Crystal record: Sm2Co3Ga9 (Cmcm)

The starting structure is Materials Project mp-1005789.

VASP relaxed the atoms and the lattice in PBE, with PBE PAW potentials (Co, Ga_d, Sm_3), a 520 eV cutoff, Gaussian smearing of 0.1 eV and 4×4×3 k-points along the computed cell's own vectors. The spins are collinear and spin–orbit coupling is left out, so no moment has an orbital part. An atom's moment is the part within a sphere round it, so the atoms' moments needn't add up to the cell's.

Computing times, on virtual CPUs of a shared Intel Xeon server
Method | k-points | Work | Runs | Total CPU time
PBE (VASP) | 4×4×3 | 1 cell of 28 atoms, relaxed | 4 | 5.9 h
A total includes any relaxation, mostly from another method's geometry, and further runs for band edges, spin states, other properties or references, whose cells and meshes can differ.

The 4f electrons of Sm are frozen in the core, as in Sm³⁺, so no computed moment includes theirs. By Hund's rules the free ion has 0.71 μB, from spin and orbit together, and a crystal's field can lower that. The PBE formation energy is against the pure elements, each relaxed by the same method, and has no fitted corrections. In a test on known compounds, such values lay typically 0.05 eV per atom from measured enthalpies, and over 0.18 in one case of ten. It doesn't show whether the crystal is stable against other compounds.

The crystal is orthorhombic, Cmcm (No. 63), with a = 12.818 Å, b = 7.447 Å, c = 9.529 Å. These and the sites are of the conventional cell, and the computed one has 28 atoms.

Element | Site | Position | Spin moment in PBE, without the 4f electrons of Sm (μB)
Co | 4b | 0, 1/2, 0 | 0.00
Co | 8e | 0.1704, 0, 0 | 0.00
Ga | 8g | 0.1058, 0.0575, 1/4 | 0.00
Ga | 4c | 0, 0.3767, 1/4 | 0.00
Ga | 8f | 0, 0.1654, 0.5551 | 0.00
Ga | 16h | 0.1663, 0.3322, 0.0705 | 0.00
Sm | 8g | 0.3356, 0.1672, 1/4 | 0.00

Net spin moment of the 28-atom cell, without the 4f electrons of Sm: PBE gives 0.00 μB
Formation energy: PBE gives −0.475 eV/atom
Volume: PBE gives 16.24 Å³ per atom

In PBE the state given has no atom with a moment of 0.1 μB or more, and no gap or one of under 0.1 eV. Its spins started with sizes of 2.5 μB on Co. The crystal was first relaxed from a start with parallel spins, and two other patterns of signs were then tried at that geometry. Both ended with much the same moments as the first. An order that wasn't tried may lie lower. The relaxation kept the symmetry of the atoms and their starting spins. Any distortions of under 0.02 Å were then averaged out.